Orthorhombic HfVAl2Sb2 from first principles

This crystal was modelled from ScVAl2Sb2 (F222; itself made from TiSi2 by substitution) by replacing Sc by Hf.

We optimised the atoms and lattice with plane-wave PBEsol in Quantum ESPRESSO, keeping the symmetry. For comparison we relaxed it with the machine-learned potential MACE-MPA-0 and PBE (GPAW).

Computing times, on virtual CPUs of a shared server
Method | k-points | One run
PBEsol (Quantum ESPRESSO) | 10×10×10 | 2.6 min on 8 CPUs
PBE (GPAW) | 10×10×10 | not given
r2SCAN (VASP) | 10×10×10 | not given
MACE-MPA-0 | n/a | under 1 s on 1 CPU
One run is the wall time to compute the 6-atom cell from scratch, at fixed geometry with those k-points, plus any analysis of its bands, orbitals and charges, which differs between methods.

The density of states is a broadened average over interpolated bands, and can be 20% or more from the value at the Fermi level itself.

Formation energy (eV/atom): PBEsol gives −0.177, MACE-MPA-0 gives −0.098, PBE gives −0.142
Volume per atom (Å³): PBEsol gives 18.42, MACE-MPA-0 gives 19.23, PBE gives 19.06
Density of states within 0.4 eV of E_F (states/eV per atom): PBEsol gives 0.49, PBE gives 0.52

It has no band gap in PBEsol, and the states at the Fermi level are mainly V d.

At 0 K, MACE-MPA-0 finds it unstable, with imaginary vibration at the zone centre (down to 45i cm⁻¹).

The crystal is orthorhombic (F222). Its primitive cell in extended XYZ format, in Å:
6
Lattice="0 4.5088 4.6361 2.6431 0 4.6361 2.6431 4.5088 0" pbc="T T T"
Al 1.322 0.661 2.318
Al 1.322 3.848 2.318
Hf 2.643 4.509 4.636
V 3.965 6.763 6.954
Sb 2.643 7.517 4.636
Sb 2.643 1.501 4.636